Relaxed structures: Sc4AsSb3

One point defect at a time was put into Sc4AsSb3: Sc vacancy (next to 2 As and 4 Sb); Sb-on-As antisite; H interstitial. The perfect cell has 32 atoms. Its lattice was held, and the atoms relaxed.

Sc4AsSb3 (Cmmm), relaxed in r2SCAN+D3(BJ)-ATM:
{"group": "Cmmm", "cell": {"a": 8.162, "b": 11.509, "c": 4.057}, "sites": [["As", "2d", 0, 0, 0.5], ["Sb", "2c", 0, 0.5, 0.5], ["Sb", "4e", 0.25, 0.25, 0], ["Sc", "4g", 0.2362, 0, 0], ["Sc", "4j", 0, 0.2425, 0.5]]}

A neutral Sc vacancy (next to 2 As and 4 Sb) in Sc4AsSb3 (Cmmm), 32-atom cell, relaxed in r2SCAN:
{"group": "Imm2", "cell": {"a": 11.566, "b": 16.309, "c": 8.198}, "sites": [["As", "4d", 0, 0.1239, 0.9996], ["As", "4d", 0, 0.3695, 0.0086], ["Sb", "4c", 0.2426, 0.5, 0.7477], ["Sb", "4c", 0.2497, 0.5, 0.2484], ["Sb", "4d", 0, 0.1237, 0.5007], ["Sb", "4d", 0, 0.3762, 0.5003], ["Sb", "8e", 0.2495, 0.2497, 0.75], ["Sc", "2a", 0, 0, 0.2343], ["Sc", "2a", 0, 0, 0.765], ["Sc", "2b", 0, 0.5, 0.2277], ["Sc", "4d", 0, 0.2471, 0.2356], ["Sc", "4d", 0, 0.251, 0.7665], ["Sc", "8e", 0.2357, 0.3754, 0.9975], ["Sc", "8e", 0.2456, 0.1242, 0.0009]]}

A neutral Sc vacancy (next to 2 As and 4 Sb) in Sc4AsSb3 (Cmmm), 32-atom cell, relaxed in PBEsol:
{"group": "Imm2", "cell": {"a": 11.415, "b": 16.09, "c": 8.098}, "sites": [["As", "4d", 0, 0.129, 0.0051], ["As", "4d", 0, 0.3758, 0.0006], ["Sb", "4c", 0.2387, 0, 0.7473], ["Sb", "4c", 0.2499, 0, 0.2487], ["Sb", "4d", 0, 0.1212, 0.5038], ["Sb", "4d", 0, 0.3761, 0.5002], ["Sb", "8e", 0.2497, 0.2503, 0.7499], ["Sc", "2a", 0, 0, 0.2259], ["Sc", "2b", 0, 0.5, 0.2341], ["Sc", "2b", 0, 0.5, 0.7661], ["Sc", "4d", 0, 0.2494, 0.7668], ["Sc", "4d", 0, 0.2518, 0.2354], ["Sc", "8e", 0.2365, 0.1247, 0.998], ["Sc", "8e", 0.2444, 0.3756, 0.0006]]}

A neutral Sb-on-As antisite in Sc4AsSb3 (Cmmm), 32-atom cell, relaxed in r2SCAN:
{"group": "Immm", "cell": {"a": 8.198, "b": 11.566, "c": 16.309}, "sites": [["As", "2c", 0, 0, 0.5], ["As", "4i", 0, 0, 0.2509], ["Sb", "2a", 0, 0, 0], ["Sb", "2b", 0, 0.5, 0.5], ["Sb", "2d", 0, 0.5, 0], ["Sb", "4j", 0, 0.5, 0.2457], ["Sb", "16o", 0.2497, 0.2498, 0.3749], ["Sc", "4g", 0, 0.2509, 0], ["Sc", "4h", 0, 0.243, 0.5], ["Sc", "8l", 0, 0.2418, 0.2501], ["Sc", "8m", 0.2334, 0, 0.3759], ["Sc", "8m", 0.2455, 0, 0.1303]]}

A neutral Sb-on-As antisite in Sc4AsSb3 (Cmmm), 32-atom cell, relaxed in PBEsol:
{"group": "Immm", "cell": {"a": 8.098, "b": 11.415, "c": 16.09}, "sites": [["As", "2c", 0, 0, 0.5], ["As", "4i", 0, 0, 0.2508], ["Sb", "2a", 0, 0, 0], ["Sb", "2b", 0, 0.5, 0.5], ["Sb", "2d", 0, 0.5, 0], ["Sb", "4j", 0, 0.5, 0.2451], ["Sb", "16o", 0.2499, 0.25, 0.3749], ["Sc", "4g", 0, 0.2507, 0], ["Sc", "4h", 0, 0.2425, 0.5], ["Sc", "8l", 0, 0.2416, 0.2502], ["Sc", "8m", 0.2325, 0, 0.3761], ["Sc", "8m", 0.2453, 0, 0.1307]]}

A neutral H interstitial in Sc4AsSb3 (Cmmm), 32-atom cell, relaxed in r2SCAN:
{"group": "Imm2", "cell": {"a": 8.198, "b": 16.309, "c": 11.566}, "sites": [["As", "4d", 0, 0.1334, 0.9868], ["As", "4d", 0, 0.3748, 0.9986], ["H", "2a", 0, 0, 0.1108], ["Sb", "4c", 0.238, 0.5, 0.7552], ["Sb", "4c", 0.2479, 0, 0.7525], ["Sb", "4d", 0, 0.1233, 0.4922], ["Sb", "4d", 0, 0.3777, 0.4973], ["Sb", "8e", 0.2447, 0.2484, 0.2456], ["Sc", "4c", 0.2166, 0, 0.0059], ["Sc", "4c", 0.2349, 0.5, 0.0028], ["Sc", "4d", 0, 0.1163, 0.2263], ["Sc", "4d", 0, 0.1275, 0.75], ["Sc", "4d", 0, 0.3726, 0.7539], ["Sc", "4d", 0, 0.3755, 0.2405], ["Sc", "8e", 0.2397, 0.2511, 0.9957]]}

A neutral H interstitial in Sc4AsSb3 (Cmmm), 32-atom cell, relaxed in PBEsol:
{"group": "Imm2", "cell": {"a": 8.098, "b": 16.09, "c": 11.415}, "sites": [["As", "4d", 0, 0.132, 0.9869], ["As", "4d", 0, 0.3746, 0.9977], ["H", "2a", 0, 0, 0.1155], ["Sb", "4c", 0.2377, 0.5, 0.7553], ["Sb", "4c", 0.2475, 0, 0.7527], ["Sb", "4d", 0, 0.1235, 0.4912], ["Sb", "4d", 0, 0.3778, 0.4964], ["Sb", "8e", 0.244, 0.2486, 0.2462], ["Sc", "4c", 0.2192, 0, 0.0055], ["Sc", "4c", 0.2344, 0.5, 0.0031], ["Sc", "4d", 0, 0.1167, 0.2265], ["Sc", "4d", 0, 0.1276, 0.7494], ["Sc", "4d", 0, 0.372, 0.7536], ["Sc", "4d", 0, 0.3759, 0.2389], ["Sc", "8e", 0.2388, 0.2508, 0.9963]]}

A neutral H interstitial in Sc4AsSb3 (Cmmm), 32-atom cell, relaxed in r2SCAN+D3(BJ)-ATM:
{"group": "Imm2", "cell": {"a": 8.162, "b": 16.227, "c": 11.509}, "sites": [["As", "4d", 0, 0.1335, 0.9866], ["As", "4d", 0, 0.3747, 0.9987], ["H", "2a", 0, 0, 0.1108], ["Sb", "4c", 0.238, 0.5, 0.7555], ["Sb", "4c", 0.2475, 0, 0.7528], ["Sb", "4d", 0, 0.1232, 0.4919], ["Sb", "4d", 0, 0.3779, 0.4975], ["Sb", "8e", 0.2444, 0.2483, 0.2454], ["Sc", "4c", 0.2166, 0, 0.006], ["Sc", "4c", 0.2346, 0.5, 0.0031], ["Sc", "4d", 0, 0.1164, 0.2262], ["Sc", "4d", 0, 0.1276, 0.7497], ["Sc", "4d", 0, 0.3725, 0.7542], ["Sc", "4d", 0, 0.3756, 0.2406], ["Sc", "8e", 0.2398, 0.2511, 0.9956]]}
